Relaxed structures: TiGeSb

The outermost plane of Sb on both faces of a (100) film of TiGeSb was replaced by Sn, Lu or Bi. The film has 12 atoms in its cell. They relaxed, at the in-plane lattice that an earlier step gave it.

A (100) film of TiGeSb, about 7 Å thick, relaxed in PBEsol (GPAW):
12
Lattice="3.6732 0 0 0 8.1387 0 0 0 18.5129" pbc="T T F"
Sb 0 3.342 6.459
Ge 1.837 8.125 6.479
Ti 0 6.191 6.624
Ge 0 0.023 8.288
Ti 1.837 2.041 8.264
Sb 1.837 5.009 8.302
Sb 0 3.129 10.211
Ti 0 6.098 10.248
Ge 1.837 8.116 10.225
Ti 1.837 1.948 11.889
Ge 0 0.014 12.034
Sb 1.837 4.797 12.053

A (100) film of TiGeSb, about 7 Å thick, with Sn for the outermost Sb, relaxed in PBEsol (GPAW):
12
Lattice="3.6732 0 0 0 8.1387 0 0 0 18.5939" pbc="T T F"
Ge 1.837 0.1 6.51
Sn 0 3.357 6.472
Ti 0 6.273 6.621
Ge 0 0.059 8.321
Sb 1.837 5.006 8.265
Ti 1.837 2.038 8.417
Ti 0 6.1 10.177
Sb 0 3.133 10.329
Ge 1.837 8.08 10.272
Ti 1.837 1.865 11.973
Sn 1.837 4.781 12.122
Ge 0 8.039 12.084

A (100) film of TiGeSb, about 7 Å thick, with Lu for the outermost Sb, spin-polarized, relaxed in PBEsol (GPAW):
12
Lattice="3.6732 0 0 0 8.1387 0 0 0 18.5939" pbc="T T F"
Ge 1.837 0.402 6.293
Ti 0 6.67 6.627
Lu 0 2.486 6.661
Sb 1.837 4.749 7.489
Ge 0 0.293 8.451
Ti 1.837 2.222 9.238
Ti 0 5.916 9.356
Ge 1.837 7.845 10.143
Sb 0 3.39 11.104
Lu 1.837 5.653 11.933
Ti 1.837 1.469 11.967
Ge 0 7.737 12.301

A (100) film of TiGeSb, about 7 Å thick, with Bi for the outermost Sb, relaxed in PBEsol (GPAW):
12
Lattice="3.6732 0 0 0 8.1387 0 0 0 18.5939" pbc="T T F"
Bi 0 3.266 6.373
Ge 1.837 0.017 6.528
Ti 0 6.23 6.672
Ge 0 0.039 8.339
Sb 1.837 5.002 8.31
Ti 1.837 2.039 8.364
Ti 0 6.099 10.229
Sb 0 3.137 10.284
Ge 1.837 8.099 10.255
Ti 1.837 1.909 11.922
Ge 0 8.122 12.066
Bi 1.837 4.873 12.221
